InGa2NAs2 (P3m1)

InGa2NAs2 was modelled from InGa2PAs2 (P3m1; itself made from GaAs by substitution) by replacing P by N.

How was it computed?
PBE: plane-wave DFT (VASP), gave the structure
PET-OMAD-S: machine-learned potential, relaxed for itself

Computing times, on virtual CPUs of a shared server
Method | k-points | One run
PBE (VASP) | 11×11×4 | 2.3 min on 1 CPU
PET-OMAD-S | n/a | under 1 s on 1 CPU
One run is the wall time to compute the 6-atom cell from scratch, at fixed geometry with those k-points, plus any analysis of its bands, orbitals and charges, which differs between methods.

A machine-learned potential finds that this structure, once disturbed, distorts and gains at least 102 meV per atom. The density of states is a broadened average over interpolated bands, and can be 20% or more from the value at the Fermi level itself.

Where are the atoms?
The crystal is trigonal (P3m1). Its primitive cell in POSCAR format:
InGa2NAs2
1.0
3.8959 0 0
-1.9479 3.3739 0
0 0 9.7591
N Ga As In
1 2 2 1
Direct
0.6667 0.3333 0.4233
0.6667 0.3333 0.6242
0.3333 0.6667 0.373
0 0 0.7216
0.3333 0.6667 0.1175
0 0 0.9904

What is known of its stability?
At 0 K, PET-OMAD-S finds no imaginary vibration in a supercell of 24 atoms. In PBE it is unstable against its elements.

What does the calculation predict?
Property | PBE | PET-OMAD-S
Formation energy (eV/atom) | 0.021 | 0.002
Volume per atom (Å³) | 21.38 | 20.32
Bulk modulus (GPa) | n/a | 72
Density of states at E_F (states/eV per atom) | 0.14 | n/a

It has no band gap in PBE.